Relaxed structures: In3Al5N8

One point defect at a time was put into In3Al5N8: N vacancy (site 1 of 8); N vacancy (site 2 of 8). The perfect cell has 48 atoms. Its lattice was held, and the atoms relaxed.

A neutral N vacancy (site 1 of 8) in In3Al5N8 (P3m1), 48-atom cell, relaxed in PBEsol (VASP):
{"group": "P31m", "cell": {"a": 5.646, "c": 21.334}, "sites": [["Al", "1a", 0, 0, 0.1417], ["Al", "1a", 0, 0, 0.3703], ["Al", "2b", "1/3", "2/3", 0.1401], ["Al", "2b", "1/3", "2/3", 0.3705], ["Al", "3c", 0, 0.3328, 0.4855], ["Al", "3c", 0, 0.3342, 0.2554], ["Al", "3c", 0, 0.3656, 0.7441], ["In", "1a", 0, 0, 0.6145], ["In", "1a", 0, 0, 0.8555], ["In", "2b", "1/3", "2/3", 0.6139], ["In", "2b", "1/3", "2/3", 0.8759], ["In", "3c", 0, 0.3284, 0.0113], ["N", "1a", 0, 0, 0.0546], ["N", "1a", 0, 0, 0.2818], ["N", "1a", 0, 0, 0.5118], ["N", "2b", "1/3", "2/3", 0.0518], ["N", "2b", "1/3", "2/3", 0.2821], ["N", "2b", "1/3", "2/3", 0.5116], ["N", "2b", "1/3", "2/3", 0.7714], ["N", "3c", 0, 0.3148, 0.9104], ["N", "3c", 0, 0.3326, 0.6582], ["N", "3c", 0, 0.3332, 0.397], ["N", "3c", 0, 0.3344, 0.167]]}

A neutral N vacancy (site 2 of 8) in In3Al5N8 (P3m1), 48-atom cell, spin-polarized, relaxed in PBEsol (VASP):
{"group": "P31m", "cell": {"a": 5.646, "c": 21.334}, "sites": [["Al", "1a", 0, 0, 0.2564], ["Al", "1a", 0, 0, 0.4856], ["Al", "1a", 0, 0, 0.7424], ["Al", "2b", "1/3", "2/3", 0.2566], ["Al", "2b", "1/3", "2/3", 0.4855], ["Al", "2b", "1/3", "2/3", 0.743], ["Al", "3c", 0, 0.6661, 0.1422], ["Al", "3c", 0, 0.6668, 0.371], ["In", "1a", 0, 0, 0.0132], ["In", "2b", "1/3", "2/3", 0.0118], ["In", "3c", 0, 0.6663, 0.6136], ["In", "3c", 0, 0.6974, 0.8709], ["N", "1a", 0, 0, 0.1677], ["N", "1a", 0, 0, 0.3969], ["N", "1a", 0, 0, 0.6545], ["N", "2b", "1/3", "2/3", 0.1681], ["N", "2b", "1/3", "2/3", 0.3968], ["N", "2b", "1/3", "2/3", 0.6549], ["N", "2b", "1/3", "2/3", 0.9095], ["N", "3c", 0, 0.6639, 0.0542], ["N", "3c", 0, 0.6656, 0.7677], ["N", "3c", 0, 0.6666, 0.5109], ["N", "3c", 0, 0.6668, 0.2825]]}
